Relaxed structures: Ba3AlSn2O9

One point defect at a time was put into Ba3AlSn2O9: Sn vacancy; Ba vacancy (site 1 of 2); H interstitial. The perfect cell has 30 atoms. Its lattice was held, and the atoms relaxed.

A neutral Sn vacancy in Ba3AlSn2O9 (P-3m1), 30-atom cell, relaxed in r2SCAN:
29
Lattice="5.7409 0 0 -2.8705 4.9718 0 0 0 14.0821" pbc="T T T"
Sn 2.87 1.657 1.192
O 1.396 0.806 2.312
O 4.345 0.806 2.312
O 2.87 3.36 2.312
Ba 0 3.315 2.492
Al 0 0 3.258
O 0 1.359 4.542
O -1.694 4.292 4.542
O 1.694 4.292 4.542
Ba 2.87 1.657 4.843
Ba 0 0 6.96
O 2.87 0.075 7.137
O 1.501 2.448 7.137
O 4.24 2.448 7.137
Sn 2.87 1.657 8.412
Ba 0 3.315 9.305
O 1.372 0.792 9.531
O 4.369 0.792 9.531
O 2.87 3.388 9.531
Al 0 0 10.603
O 0 1.597 11.71
O -1.487 4.173 11.71
O 1.487 4.173 11.71
Ba 2.87 1.657 11.757
Sn 0 3.315 12.848
Ba 0 0 14.031
O -1.43 2.489 14.067
O 1.43 2.489 14.067
O 0 4.965 14.067

A neutral Sn vacancy in Ba3AlSn2O9 (P-3m1), 30-atom cell, relaxed in PBEsol:
29
Lattice="5.7234 0 0 -2.8617 4.9566 0 0 0 14.0419" pbc="T T T"
Sn 2.862 1.652 1.198
O 1.389 0.802 2.319
O 4.334 0.802 2.319
O 2.862 3.352 2.319
Ba 0 3.304 2.525
Al 0 0 3.287
O 0 1.386 4.544
O -1.661 4.264 4.544
O 1.661 4.264 4.544
Ba 2.862 1.652 4.834
Ba 0 0 6.914
O 2.862 0.059 7.098
O 1.482 2.449 7.098
O 4.242 2.449 7.098
Sn 2.862 1.652 8.364
Ba 0 3.304 9.256
O 1.368 0.79 9.498
O 4.355 0.79 9.498
O 2.862 3.377 9.498
Al 0 0 10.567
O 0 1.588 11.671
Ba 2.862 1.652 11.715
O -1.487 4.163 11.671
O 1.487 4.163 11.671
Sn 0 3.304 12.805
Ba 0 0 14.002
O -1.427 2.48 14.024
O 1.427 2.48 14.024
O 0 4.953 14.024

A neutral Ba vacancy (site 1 of 2) in Ba3AlSn2O9 (P-3m1), 30-atom cell, relaxed in r2SCAN:
{"group": "P-3m1", "cell": {"a": 5.741, "c": 14.082}, "sites": [["Al", "2c", 0, 0, 0.2454], ["Ba", "1b", 0, 0, 0.5], ["Ba", "2d", "1/3", "2/3", 0.1616], ["Ba", "2d", "1/3", "2/3", 0.6668], ["O", "3e", 0, 0.5, 0], ["O", "3f", 0, 0.5, 0.5], ["O", "6i", 0.1604, 0.3209, 0.3292], ["O", "6i", 0.1644, 0.3289, 0.8264], ["Sn", "2d", "1/3", "2/3", 0.4114], ["Sn", "2d", "1/3", "2/3", 0.9151]]}

A neutral Ba vacancy (site 1 of 2) in Ba3AlSn2O9 (P-3m1), 30-atom cell, relaxed in PBEsol:
{"group": "P-3m1", "cell": {"a": 5.723, "c": 14.042}, "sites": [["Al", "2c", 0, 0, 0.2459], ["Ba", "1b", 0, 0, 0.5], ["Ba", "2d", "1/3", "2/3", 0.1615], ["Ba", "2d", "1/3", "2/3", 0.6667], ["O", "3e", 0, 0.5, 0], ["O", "3f", 0, 0.5, 0.5], ["O", "6i", 0.1599, 0.3198, 0.3293], ["O", "6i", 0.1647, 0.3294, 0.8254], ["Sn", "2d", "1/3", "2/3", 0.411], ["Sn", "2d", "1/3", "2/3", 0.9145]]}

A neutral H interstitial in Ba3AlSn2O9 (P-3m1), 30-atom cell, relaxed in r2SCAN:
31
Lattice="5.7409 0 0 -2.8705 4.9718 0 0 0 14.0821" pbc="T T T"
O -1.456 2.571 0.003
O 1.422 2.606 0.016
Sn 2.839 1.744 1.227
O 4.277 0.861 2.349
Ba 0.056 3.394 2.255
O 1.335 0.898 2.397
O 2.934 3.441 2.498
Al 5.563 0.196 3.434
H -1.802 3.588 3.878
O -0.079 1.651 4.615
O -1.547 4.167 4.633
O 1.404 4.22 4.624
Ba 2.757 1.588 4.705
Sn 0.015 3.289 5.835
O 2.794 0.001 7.008
O 1.426 2.476 7.034
O 4.271 2.484 7.008
Ba 5.692 0 7.076
Sn 2.85 1.666 8.28
O 1.356 0.825 9.428
O 4.336 0.817 9.414
Ba -0.029 3.335 9.413
O 2.846 3.393 9.419
Al 5.718 0.036 10.551
O -0.02 1.659 11.687
Ba 2.847 1.715 11.706
O -1.516 4.223 11.669
O 1.463 4.227 11.671
Sn -0.028 3.388 12.827
Ba -0.015 0.084 14.037
O 2.829 0.089 14.056

A neutral H interstitial in Ba3AlSn2O9 (P-3m1), 30-atom cell, relaxed in PBEsol:
31
Lattice="5.7234 0 0 -2.8617 4.9566 0 0 0 14.0419" pbc="T T T"
O -1.443 2.561 0.008
O 1.429 2.614 0.025
Sn 2.839 1.734 1.233
O 4.278 0.83 2.331
Ba 0.069 3.381 2.25
O 1.335 0.897 2.395
O 2.96 3.413 2.517
Al 5.558 0.193 3.441
H -1.828 3.562 3.814
O -0.079 1.646 4.603
O -1.559 4.149 4.6
O 1.395 4.217 4.609
Ba 2.744 1.579 4.7
Sn 0.003 3.287 5.809
O 2.767 0.007 6.989
O 1.413 2.478 7.017
O 4.249 2.479 6.986
Ba 5.667 0.003 7.057
Sn 2.836 1.666 8.261
O 1.347 0.826 9.407
O 4.323 0.816 9.39
Ba -0.032 3.328 9.385
O 2.836 3.392 9.395
Al 5.701 0.038 10.522
O -1.512 4.208 11.633
O 1.462 4.217 11.635
O -0.016 1.648 11.657
Ba 2.841 1.712 11.676
Sn -0.023 3.378 12.788
Ba -0.007 0.085 13.999
O 2.816 0.093 14.009
